Ta2Os (P-3m1)

This crystal was modelled from Nb2Ru (P-3m1) by replacing Ru by Os, then replacing Nb by Ta.

How was it computed?
The geometry is from r2SCAN (our DFT code, 500 eV cutoff) under symmetry constraints. Values from the hybrid HSE06 (our DFT code) and PBEsol (our DFT code) follow a separate relaxation.

Computing times, on virtual CPUs of a shared AMD EPYC server
Method | k-points | One run
r2SCAN (our DFT code) | 9×9×7 | 33 s on 1 CPU
r2SCAN (VASP) | 9×9×7 | not given
PBEsol (our DFT code) | 9×9×7 | 23 s on 1 CPU
r2SCAN+SOC (VASP) | 9×9×7 | not given
SCAN (VASP) | 9×9×7 | not given
r2SCAN-L (VASP) | 9×9×7 | not given
HSE06 (our DFT code) | 7×7×6 | 39 s on 4 CPUs
RPA@r2SCAN (VASP) | n/a | not given
One run is the wall time to compute the 6-atom cell from scratch, at fixed geometry with those k-points, plus any analysis of its bands, orbitals and charges, which differs between methods. The RPA's time for a cell covers about twenty starts of its program, on the primitive cell and several k-meshes, which count as one run.

HSE06 tends to make a metal's bands too wide and its moments too large, so a GGA is often nearer to measurement. The density of states is a broadened average over interpolated bands, and can be 20% or more from the value at the Fermi level itself.

Where are the atoms?
data_Ta2Os
_symmetry_space_group_name_H-M 'P-3m1'
_symmetry_Int_Tables_number 164
_cell_length_a 4.534
_cell_length_b 4.534
_cell_length_c 5.541
_cell_angle_alpha 90
_cell_angle_beta 90
_cell_angle_gamma 120
loop_
_atom_site_label
_atom_site_fract_x
_atom_site_fract_y
_atom_site_fract_z
Ta1 0 0 0
Ta2 0 0 0.5
Ta3 0.3333 0.6667 0.1675
Os1 0.6667 0.3333 0.3363

What does the calculation predict?
Property | r2SCAN | HSE06 | PBEsol
Formation energy (eV/atom) | −0.366 | −0.441 | −0.295
Volume per atom (Å³) | 16.44 | 16.38 | 16.18
Bulk modulus (GPa) | n/a | 282 | 279
Density of states at E_F (states/eV per atom) | 0.36 | 0.27 | 0.40
Shear modulus (GPa) | n/a | 148 | 128
Debye temperature from elasticity (K) | n/a | 368 | 343

It has no band gap in r2SCAN, and the states at the Fermi level are mainly Ta d and Os d. It has none in HSE06 either. The machine-learned potential SevenNet-l3i5 disagrees on the shear modulus, giving 47 GPa.

What is known of its stability?
At 0 K, r2SCAN finds no imaginary vibration at the zone centre. The RPA's numerical error is about 5 meV per atom in a crystal with a clear gap and 15 in one without, or at times three times that, so it doesn't resolve smaller differences. In RPA@r2SCAN (VASP), at the r2SCAN geometry, this crystal's formation energy from the elements is −0.323 eV/atom.